Hexagonal MgCu2In from first principles

The starting structure is a calculated one from the Alexandria database (agm002376136).

Method
We optimised the atoms and lattice with plane-wave r2SCAN in our DFT code, keeping the symmetry. For comparison we relaxed it with PBEsol (our DFT code) and the machine-learned potential PET-OMAD-S.

Computing times, on virtual CPUs of a shared AMD EPYC server
Method | k-points | One run
r2SCAN (our DFT code) | 10×10×5 | 37 s on 1 CPU
r2SCAN (VASP) | 10×10×5 | not given
PBEsol (our DFT code) | 10×10×5 | 27 s on 1 CPU
mBEEF (VASP) | 10×10×5 | not given
r2SCAN+D3(BJ)-ATM (our DFT code) | 10×10×5 | 25 s on 1 CPU
HSE06 (our DFT code) | 10×10×5 | 45 s on 12 CPUs
PET-OMAD-S | n/a | under 1 s on 1 CPU
One run is the wall time to compute the 8-atom cell from scratch, at fixed geometry with those k-points, plus any analysis of its bands, orbitals and charges, which differs between methods.

The density of states is a broadened average over interpolated bands, and can be 20% or more from the value at the Fermi level itself.

Structure
{"space_group": "P63/mmc (No. 194)", "abc_angstrom": [4.385, 4.385, 7.907], "angles": [90, 90, 120], "sites": [["Mg", "2c", 0.3333, 0.6667, 0.25], ["Cu", "4f", 0.6667, 0.3333, 0.0917], ["In", "2a", 0, 0, 0]]}

Properties
Property | Method and value
Formation energy (eV/atom) | r2SCAN gives −0.105, PBEsol gives −0.095, PET-OMAD-S gives −0.097
Volume per atom (Å³) | r2SCAN gives 16.46, PBEsol gives 16.24, PET-OMAD-S gives 16.27
Bulk modulus (GPa) | PBEsol gives 90, PET-OMAD-S gives 82
Density of states at E_F (states/eV per atom) | r2SCAN gives 0.28, PBEsol gives 0.29
Shear modulus (GPa) | PBEsol gives 41, PET-OMAD-S gives 37
Debye temperature from elasticity (K) | PBEsol gives 322, PET-OMAD-S gives 305
Highest phonon at Γ (cm⁻¹) | PBEsol gives 273, PET-OMAD-S gives 264

It has no band gap in r2SCAN. It has none in HSE06 either.

Stability
At 0 K, PBEsol finds no imaginary vibration at the zone centre.